SrCaCo2O5 (Pmmm)

The starting structure is that of Sr2Co2O5 (P4/mmm), with 1/2 of the Sr replaced by Ca in one ordered arrangement.

We optimised the atoms and lattice with plane-wave PBEsol in Quantum ESPRESSO, keeping the symmetry. We then ran LDA+U (GPAW; U = 3.3 eV on Co 3d) on the result. For comparison we relaxed it with the machine-learned potential MACE-MPA-0.

Computing times, on virtual CPUs of a shared server
Method | k-points | One run
PBEsol (Quantum ESPRESSO) | 8×6×6 | 2.4 min on 8 CPUs
LDA+U (GPAW) | 8×6×6 | not given
MACE-MPA-0 | n/a | under 1 s on 1 CPU
One run is the wall time to compute the 9-atom cell from scratch, at fixed geometry with those k-points, plus any analysis of its bands, orbitals and charges, which differs between methods.

The density of states is a broadened average over interpolated bands, and can be 20% or more from the value at the Fermi level itself. PBEsol often misses the gap of magnetic compounds like this one. The spins were started parallel, and another order may lie lower. The k-mesh alone can make changes of about 3% in the density of states, so its trend here is hardly resolved.

The crystal is orthorhombic (Pmmm). Its primitive cell in fractional coordinates:
a, b, c = 3.582, 5.367, 5.393 Å; α, β, γ = 90°, 90°, 90°
O 0.5 0.7419 0.267
O 0.5 0.2581 0.733
O 0 0 0
O 0.5 0.7419 0.733
O 0.5 0.2581 0.267
Ca 0 0 0.5
Co 0.5 0 0
Co 0.5 0.5 0.5
Sr 0 0.5 0

Method | Formation energy (eV/atom) | Spin moment per atom (μB) | Volume per atom (Å³) | Density of states at E_F (states/eV per atom)
PBEsol | −1.901 | 0.56 | 11.52 | 0.62
LDA+U | n/a | 0.61 | n/a | 0.13
MACE-MPA-0 | n/a | n/a | 12.51 | n/a

It has no band gap in PBEsol, and the states at the Fermi level are mainly Co d and O p.

At 0 K, MACE-MPA-0 finds it unstable, with imaginary vibration at the zone centre (down to 62i cm⁻¹).